Relaxed structures: CdZnO2

One point defect at a time was put into CdZnO2: Zn vacancy; Cd vacancy; O interstitial. The perfect cell has 32 atoms. Its lattice was held, and the atoms relaxed.

A neutral Zn vacancy in CdZnO2 (I-42d), 32-atom cell, spin-polarized, relaxed in r2SCAN:
{"group": "I-4", "cell": {"a": 6.887, "c": 18.653}, "sites": [["Cd", "4e", 0, 0, 0.2453], ["Cd", "4f", 0, 0.5, 0.5033], ["Cd", "8g", 0.2447, 0.2527, 0.6261], ["O", "8g", 0.0151, 0.2345, 0.4404], ["O", "8g", 0.0167, 0.7265, 0.1858], ["O", "8g", 0.0228, 0.2267, 0.9366], ["O", "8g", 0.0263, 0.76, 0.6814], ["Zn", "2a", 0, 0, 0], ["Zn", "2b", 0, 0, 0.5], ["Zn", "2c", 0, 0.5, 0.25], ["Zn", "8g", 0.2426, 0.254, 0.3768]]}

A neutral Zn vacancy in CdZnO2 (I-42d), 32-atom cell, spin-polarized, relaxed in PBEsol:
{"group": "I-4", "cell": {"a": 6.859, "c": 18.676}, "sites": [["Cd", "4e", 0, 0, 0.247], ["Cd", "4f", 0, 0.5, 0.503], ["Cd", "8g", 0.2427, 0.2543, 0.6268], ["O", "8g", 0.0141, 0.2347, 0.4402], ["O", "8g", 0.0157, 0.7275, 0.1859], ["O", "8g", 0.0229, 0.2271, 0.9368], ["O", "8g", 0.0265, 0.7571, 0.6817], ["Zn", "2a", 0, 0, 0], ["Zn", "2b", 0, 0, 0.5], ["Zn", "2c", 0, 0.5, 0.25], ["Zn", "8g", 0.2426, 0.2534, 0.3763]]}

A neutral Zn vacancy in CdZnO2 (I-42d), 32-atom cell, spin-polarized, relaxed in r2SCAN+D3(BJ)-ATM:
{"group": "I-4", "cell": {"a": 6.877, "c": 18.572}, "sites": [["Cd", "4e", 0, 0, 0.2454], ["Cd", "4f", 0, 0.5, 0.5024], ["Cd", "8g", 0.2427, 0.2544, 0.6266], ["O", "8g", 0.0145, 0.2336, 0.4398], ["O", "8g", 0.0158, 0.7264, 0.1856], ["O", "8g", 0.0232, 0.2274, 0.9368], ["O", "8g", 0.0275, 0.7573, 0.6824], ["Zn", "2a", 0, 0, 0], ["Zn", "2b", 0, 0, 0.5], ["Zn", "2c", 0, 0.5, 0.25], ["Zn", "8g", 0.2428, 0.2541, 0.3766]]}

A neutral Cd vacancy in CdZnO2 (I-42d), 32-atom cell, spin-polarized, relaxed in r2SCAN:
{"group": "I-4", "cell": {"a": 6.887, "c": 18.653}, "sites": [["Cd", "2a", 0, 0, 0], ["Cd", "2b", 0, 0, 0.5], ["Cd", "2c", 0, 0.5, 0.25], ["Cd", "8g", 0.2411, 0.7445, 0.6271], ["O", "8g", 0.0133, 0.7282, 0.4385], ["O", "8g", 0.0171, 0.2324, 0.1857], ["O", "8g", 0.0235, 0.7307, 0.9367], ["O", "8g", 0.0266, 0.2015, 0.6839], ["Zn", "4e", 0, 0, 0.2455], ["Zn", "4f", 0, 0.5, 0.5005], ["Zn", "8g", 0.2433, 0.7476, 0.3761]]}

A neutral Cd vacancy in CdZnO2 (I-42d), 32-atom cell, spin-polarized, relaxed in PBEsol:
{"group": "I-4", "cell": {"a": 6.859, "c": 18.676}, "sites": [["Cd", "2a", 0, 0, 0], ["Cd", "2b", 0, 0, 0.5], ["Cd", "2c", 0, 0.5, 0.25], ["Cd", "8g", 0.2387, 0.7433, 0.6283], ["O", "8g", 0.0136, 0.7291, 0.4377], ["O", "8g", 0.0161, 0.2315, 0.186], ["O", "8g", 0.0229, 0.7307, 0.9373], ["O", "8g", 0.0268, 0.2093, 0.685], ["Zn", "4e", 0, 0, 0.2477], ["Zn", "4f", 0, 0.5, 0.0002], ["Zn", "8g", 0.2451, 0.7494, 0.3751]]}

A neutral Cd vacancy in CdZnO2 (I-42d), 32-atom cell, spin-polarized, relaxed in r2SCAN+D3(BJ)-ATM:
{"group": "I-4", "cell": {"a": 6.877, "c": 18.572}, "sites": [["Cd", "2a", 0, 0, 0], ["Cd", "2b", 0, 0, 0.5], ["Cd", "2c", 0, 0.5, 0.25], ["Cd", "8g", 0.2398, 0.7432, 0.6276], ["O", "8g", 0.0127, 0.7287, 0.438], ["O", "8g", 0.0167, 0.2324, 0.1856], ["O", "8g", 0.0238, 0.7303, 0.937], ["O", "8g", 0.0273, 0.2041, 0.6848], ["Zn", "4e", 0, 0, 0.2456], ["Zn", "4f", 0, 0.5, 0.0001], ["Zn", "8g", 0.2436, 0.748, 0.3759]]}

A neutral O interstitial in CdZnO2 (I-42d), 32-atom cell, relaxed in r2SCAN:
33
Lattice="4.8701 -4.8701 0 -4.8701 -4.8701 0 0 4.8701 -9.3263" pbc="T T T"
Cd -0.002 -4.829 -9.325
Zn -2.451 -2.388 -9.32
O 1.072 -1.606 -8.654
O -1.452 -3.649 -8.182
O -3.487 -1.197 -8.17
O -1.393 1.199 -8.209
O 1.756 -1.437 -7.334
Zn -2.44 0.008 -7.033
Cd -0.112 2.538 -7.024
Cd -0.125 -2.557 -6.81
Zn 2.52 0.234 -6.781
O 1.237 -3.93 -5.797
O -1.247 -0.986 -5.836
O 1.175 1.216 -5.785
O 3.727 -0.91 -5.699
Cd 2.455 -2.438 -4.795
Zn -0.006 0.054 -4.724
Cd -2.456 -2.314 -4.564
Zn 0.079 -4.845 -4.527
O 0.995 -1.247 -3.644
O -1.028 -3.595 -3.491
O 3.833 -3.625 -3.546
O 1.05 -6.031 -3.334
Cd -2.413 -4.979 -2.516
Zn 0.034 -2.38 -2.376
Zn -0.002 -7.348 -2.336
Cd 2.507 -4.791 -2.271
O -3.636 -3.62 -1.329
O -1.255 -6.317 -1.227
O 1.219 -3.401 -1.182
O -1.182 -1.406 -1.176
Cd -0.071 -4.812 -0.158
Zn -2.367 -2.62 -0.225

A neutral O interstitial in CdZnO2 (I-42d), 32-atom cell, relaxed in PBEsol:
33
Lattice="4.8503 -4.8503 0 -4.8503 -4.8503 0 0 4.8503 -9.3379" pbc="T T T"
Cd 0.002 -4.814 -9.336
Zn -2.439 -2.384 -9.333
O 1.113 -1.55 -8.705
O -1.436 -3.636 -8.189
O -3.464 -1.19 -8.181
O -1.387 1.214 -8.207
O 1.639 -1.398 -7.337
Zn -2.433 0.018 -7.041
Cd -0.081 2.517 -7.03
Cd -0.157 -2.554 -6.789
Zn 2.513 0.223 -6.792
O 1.227 -3.907 -5.801
O -1.26 -0.973 -5.828
O 1.182 1.21 -5.782
O 3.714 -0.925 -5.726
Cd 2.46 -2.44 -4.796
Zn -0.002 0.052 -4.728
Cd -2.444 -2.309 -4.557
Zn 0.076 -4.839 -4.539
O 1.004 -1.248 -3.658
O -1.021 -3.59 -3.498
O 3.819 -3.618 -3.541
O 1.043 -6.011 -3.337
Cd -2.407 -4.958 -2.519
Zn 0.048 -2.377 -2.391
Zn -0.004 -7.321 -2.332
Cd 2.496 -4.781 -2.269
O -3.619 -3.607 -1.323
O -1.255 -6.288 -1.23
O 1.218 -3.393 -1.185
O -1.157 -1.401 -1.191
Cd -0.093 -4.779 -0.167
Zn -2.34 -2.61 -0.238

A neutral O interstitial in CdZnO2 (I-42d), 32-atom cell, relaxed in r2SCAN+D3(BJ)-ATM:
33
Lattice="4.863 -4.863 0 -4.863 -4.863 0 0 4.863 -9.2861" pbc="T T T"
Cd -0.001 -4.818 -9.283
Zn -2.448 -2.382 -9.279
O 1.065 -1.617 -8.61
O -1.389 1.194 -8.176
O -1.453 -3.645 -8.149
O -3.485 -1.195 -8.134
O 1.767 -1.444 -7.3
Zn -2.434 0.007 -7.006
Cd -0.12 2.54 -6.996
Cd -0.126 -2.558 -6.778
Zn 2.511 0.236 -6.75
O 1.236 -3.928 -5.772
O -1.244 -0.986 -5.813
O 1.168 1.22 -5.764
O 3.72 -0.902 -5.67
Cd 2.451 -2.434 -4.78
Zn -0.006 0.056 -4.707
Zn 0.081 -4.836 -4.502
Cd -2.455 -2.308 -4.544
O 0.992 -1.245 -3.632
O -1.028 -3.586 -3.476
O 3.827 -3.617 -3.534
O 1.05 -6.019 -3.313
Cd -2.405 -4.976 -2.511
Zn 0.033 -2.373 -2.365
Zn -0.001 -7.339 -2.326
Cd 2.507 -4.78 -2.258
O -3.629 -3.619 -1.329
O -1.251 -6.308 -1.221
O 1.217 -3.394 -1.177
O -1.181 -1.402 -1.167
Cd -0.063 -4.809 -0.156
Zn -2.363 -2.62 -0.227
